Relaxed structures: ZnSnSb2

Films of ZnSnSb2 with (110) faces were cut to different thicknesses. Each has the bulk's composition, and bare surfaces. The in-plane lattice was held at the bulk's, and all atoms relaxed.

ZnSnSb2 (I-42d), relaxed in AM05 (SIESTA):
{"group": "I-42d", "cell": {"a": 6.328, "c": 12.775}, "sites": [["Sb", "8d", 0.2238, 0.75, 0.125], ["Sn", "4b", 0, 0, 0.5], ["Zn", "4a", 0, 0, 0]]}

The (110) surface of ZnSnSb2 (I-42d), 4.4 Å film, relaxed in LDA (VASP):
8
Lattice="7.6441 0 0 -2.5826 7.1946 0 0 0 15.4568" pbc="T T F"
Sb 2.488 1.184 6.252
Sb 4.752 4.509 6.489
Sn -2.263 7.098 7.316
Zn 2.589 3.396 7.563
Zn 1.297 6.993 7.894
Sn -0.971 3.501 8.141
Sb 6.044 0.912 8.967
Sb 1.197 4.782 9.205

The (110) surface of ZnSnSb2 (I-42d), 4.4 Å film, relaxed in AM05 (SIESTA):
8
Lattice="7.7984 -0.0147 0 -2.6486 7.3349 0 0 0 15.4568" pbc="T T F"
Sb 2.53 1.165 6.212
Sb 4.849 4.622 6.468
Sn -2.324 7.258 7.334
Zn 2.633 3.433 7.547
Zn 1.308 7.1 7.91
Sn -0.999 3.59 8.123
Sb 6.173 0.955 8.989
Sb 1.205 4.833 9.245

The (110) surface of ZnSnSb2 (I-42d), 6.6 Å film, relaxed in LDA (VASP):
12
Lattice="7.6441 0 0 -2.5826 7.1946 0 0 0 17.656" pbc="T T F"
Sb 2.621 0.917 6.367
Sb 5.047 4.412 6.369
Sn -2.391 7.089 7.131
Zn 2.782 3.376 7.167
Sb 1.19 4.857 8.625
Zn 3.339 0.34 8.828
Sn 6.23 3.684 8.828
Sb 6.006 0.837 9.031
Sn 2.695 3.453 10.525
Zn -2.289 7.033 10.489
Sb 2.553 0.821 11.289
Sb 5.145 4.551 11.287

The (110) surface of ZnSnSb2 (I-42d), 6.6 Å film, relaxed in AM05 (SIESTA):
12
Lattice="7.7984 -0.0147 0 -2.6486 7.3349 0 0 0 17.656" pbc="T T F"
Sb 2.676 0.935 6.304
Sb 5.159 4.502 6.341
Sn -2.427 7.241 7.105
Zn 2.843 3.437 7.157
Sb 1.198 4.932 8.669
Zn 3.358 0.373 8.828
Sn 6.349 3.741 8.828
Sb 6.136 0.852 8.987
Zn -2.348 7.158 10.499
Sn 2.738 3.483 10.551
Sb 5.231 4.603 11.315
Sb 2.599 0.826 11.352

The (110) surface of ZnSnSb2 (I-42d), 8.8 Å film, relaxed in LDA (VASP):
16
Lattice="7.6441 0 0 -2.5826 7.1946 0 0 0 19.8551" pbc="T T F"
Sb 2.644 0.932 6.338
Sb 5.066 4.427 6.38
Zn 2.816 3.362 7.168
Sn -2.325 7.091 7.164
Zn 3.553 0.107 8.662
Sb 1.257 4.703 8.712
Sn 6.281 3.685 8.803
Sb 6.068 0.873 9.01
Sb 2.246 0.873 10.845
Sn 2.459 3.685 11.052
Sb 5.079 4.703 11.143
Zn 7.375 0.107 11.193
Zn -1.006 3.362 12.687
Sn 1.497 7.091 12.691
Sb 6.466 0.932 13.517
Sb 1.244 4.427 13.475

The (110) surface of ZnSnSb2 (I-42d), 8.8 Å film, relaxed in AM05 (SIESTA):
16
Lattice="7.7984 -0.0147 0 -2.6486 7.3349 0 0 0 19.8551" pbc="T T F"
Sb 2.669 0.922 6.241
Sb 5.167 4.518 6.339
Zn 2.876 3.388 7.133
Sn -2.378 7.231 7.16
Zn 3.614 0.111 8.612
Sb 1.278 4.78 8.702
Sn 6.406 3.754 8.785
Sb 6.191 0.901 9.006
Sb 2.292 0.908 10.849
Sn 2.507 3.762 11.07
Zn 7.514 0.103 11.243
Sb 5.177 4.773 11.153
Zn -1.023 3.396 12.722
Sn 1.521 7.224 12.695
Sb 1.268 4.526 13.516
Sb 6.568 0.914 13.614
